Monoclinic PdTa2S4Se2 from first principles

The starting structure is that of Ta2PdS6 (C2/m), with 1/3 of the S replaced by Se in one ordered arrangement.

We optimised the atoms and lattice with plane-wave PBE+D3(BJ) in GPAW, keeping the symmetry.

Computing times, on virtual CPUs of a shared server
Method | k-points | One run
PBE+D3(BJ) (GPAW) | 11×11×11 | 13 min on 8 CPUs
One run is the wall time to compute the 9-atom cell from scratch, at fixed geometry with those k-points, plus any analysis of its bands, orbitals and charges, which differs between methods.

The density of states is a broadened average over interpolated bands, and can be 20% or more from the value at the Fermi level itself. The formation energy's elemental references include the S8 molecule.

The crystal is monoclinic (C2/m). Its primitive cell in POSCAR format:
PdTa2S4Se2
1.0
0 -3.2679 0
-5.9006 1.6339 -0.1189
-1.6066 1.6339 -9.1378
S Se Pd Ta
4 2 1 2
Direct
0.0068 0.7745 0.239
0.9932 0.2255 0.761
0.7827 0.6874 0.8779
0.2173 0.3126 0.1221
0.6518 0.7614 0.5422
0.3482 0.2386 0.4578
0 0 0
0.3239 0.9299 0.7179
0.6761 0.0701 0.2821

Property | PBE+D3(BJ)
Formation energy (eV/atom) | −0.862
Volume per atom (Å³) | 19.51
Density of states at E_F (states/eV per atom) | 0.18

It has no band gap in PBE+D3(BJ).